Relaxed structures: Mn3P

In Mn3P, every Mn atom was replaced by Ti, Co or Re. Each began in the structure of Mn3P, and the atoms and the lattice relaxed within its symmetry.

Ti3P (I-4), relaxed in PBEsol:
{"group": "I-4", "cell": {"a": 9.88, "c": 4.898}, "sites": [["P", "8g", 0.0402, 0.2086, 0.2774], ["Ti", "8g", 0.0278, 0.1382, 0.7716], ["Ti", "8g", 0.0813, 0.6091, 0.982], ["Ti", "8g", 0.1813, 0.7173, 0.5019]]}

Ti3P (I-4), relaxed in r2SCAN:
{"group": "I-4", "cell": {"a": 9.967, "c": 4.946}, "sites": [["P", "8g", 0.0408, 0.2079, 0.2774], ["Ti", "8g", 0.0283, 0.1389, 0.7724], ["Ti", "8g", 0.0816, 0.609, 0.9806], ["Ti", "8g", 0.1806, 0.7169, 0.5002]]}

Co3P (I-4), spin-polarized, relaxed in PBEsol:
{"group": "I-4", "cell": {"a": 8.761, "c": 4.305}, "sites": [["Co", "8g", 0.0329, 0.1365, 0.779], ["Co", "8g", 0.08, 0.6066, 0.9834], ["Co", "8g", 0.1694, 0.7188, 0.5025], ["P", "8g", 0.0464, 0.2093, 0.2684]]}

Co3P (I-4), spin-polarized, relaxed in r2SCAN (doubtful):
{"group": "I-4", "cell": {"a": 8.844, "c": 4.353}, "sites": [["Co", "8g", 0.0338, 0.1384, 0.7733], ["Co", "8g", 0.0825, 0.6052, 0.9754], ["Co", "8g", 0.1668, 0.7155, 0.5001], ["P", "8g", 0.0475, 0.2065, 0.265]]}

Re3P (I-4), relaxed in r2SCAN:
{"group": "I-4", "cell": {"a": 9.569, "c": 4.843}, "sites": [["P", "8g", 0.0193, 0.2098, 0.2432], ["Re", "8g", 0.0179, 0.1475, 0.7621], ["Re", "8g", 0.0996, 0.603, 0.9443], ["Re", "8g", 0.1821, 0.713, 0.466]]}

Co3P (I-4), held on the lattice of Mn3P, spin-polarized, relaxed in PBEsol:
{"group": "I-4", "cell": {"a": 8.779, "c": 4.366}, "sites": [["Co", "8g", 0.0334, 0.137, 0.7814], ["Co", "8g", 0.081, 0.6068, 0.9803], ["Co", "8g", 0.1671, 0.7181, 0.5], ["P", "8g", 0.0477, 0.2085, 0.2683]]}

Co3P (I-4), held on the lattice of Mn3P, spin-polarized, relaxed in r2SCAN (doubtful):
{"group": "I-4", "cell": {"a": 9.425, "c": 4.657}, "sites": [["Co", "8g", 0.035, 0.6453, 0.0223], ["Co", "8g", 0.089, 0.1056, 0.2075], ["Co", "8g", 0.1688, 0.2249, 0.7359], ["P", "8g", 0.0477, 0.7092, 0.5151]]}
